Relaxed structures: TaCo2

Superlattices of TaCo2 and NbCo2 were built with (001) interfaces. Each has n planes of Ta and then n of Nb, and n was varied. Each stands free: its atoms and lattice relaxed, so the two kinds of layer share one in-plane lattice. The two pure crystals are given unstrained, in the same structure.

TaCo2 (Fd-3m), spin-polarized, relaxed in PBEsol (VASP):
{"group": "Fd-3m", "origin": 2, "cell": {"a": 6.638}, "sites": [["Co", "16d", 0, 0, 0.5], ["Ta", "8a", 0.125, 0.125, 0.125]]}

TaCo2 (Fd-3m), spin-polarized, relaxed in TM (VASP):
{"group": "Fd-3m", "origin": 2, "cell": {"a": 6.663}, "sites": [["Co", "16d", 0, 0, 0.5], ["Ta", "8a", 0.125, 0.125, 0.125]]}

TaNbCo4 (F-43m), 1 + 1 superlattice, relaxed in PBEsol (VASP):
{"group": "F-43m", "cell": {"a": 6.636}, "sites": [["Co", "16e", 0.1252, 0.1252, 0.8748], ["Nb", "4c", 0.25, 0.25, 0.25], ["Ta", "4b", 0, 0, 0.5]]}

TaNbCo4 (F-43m), 1 + 1 superlattice, relaxed in r2SCAN (VASP):
{"group": "F-43m", "cell": {"a": 6.668}, "sites": [["Co", "16e", 0.1252, 0.1252, 0.8748], ["Nb", "4c", 0.25, 0.25, 0.25], ["Ta", "4b", 0, 0, 0.5]]}

TaNbCo4 (F-43m), 1 + 1 superlattice, relaxed in TM (VASP):
{"group": "F-43m", "cell": {"a": 6.662}, "sites": [["Co", "16e", 0.1252, 0.1252, 0.1252], ["Nb", "4d", 0.25, 0.25, 0.75], ["Ta", "4b", 0, 0, 0.5]]}

TaNbCo4 (Pmma), 2 + 2 superlattice, relaxed in r2SCAN (VASP):
{"group": "Pmma", "cell": {"a": 4.715, "b": 4.715, "c": 6.667}, "sites": [["Co", "2a", 0, 0, 0], ["Co", "2d", 0, 0.5, 0.5], ["Co", "4k", 0.25, 0.2517, 0.2485], ["Nb", "2e", 0.25, 0, 0.6234], ["Ta", "2f", 0.25, 0.5, 0.8737]]}

TaNbCo4 (Pmma), 2 + 2 superlattice, relaxed in TM (VASP):
{"group": "Pmma", "cell": {"a": 4.71, "b": 4.711, "c": 6.661}, "sites": [["Co", "2a", 0, 0, 0], ["Co", "2d", 0, 0.5, 0.5], ["Co", "4k", 0.25, 0.2516, 0.2486], ["Nb", "2e", 0.25, 0, 0.6236], ["Ta", "2f", 0.25, 0.5, 0.8739]]}

NbCo2 (Fd-3m), relaxed in PBEsol (VASP):
{"group": "Fd-3m", "origin": 2, "cell": {"a": 6.636}, "sites": [["Co", "16d", 0, 0, 0.5], ["Nb", "8a", 0.125, 0.125, 0.125]]}

NbCo2 (Fd-3m), relaxed in TM (VASP):
{"group": "Fd-3m", "origin": 2, "cell": {"a": 6.665}, "sites": [["Co", "16d", 0, 0, 0.5], ["Nb", "8a", 0.125, 0.125, 0.125]]}
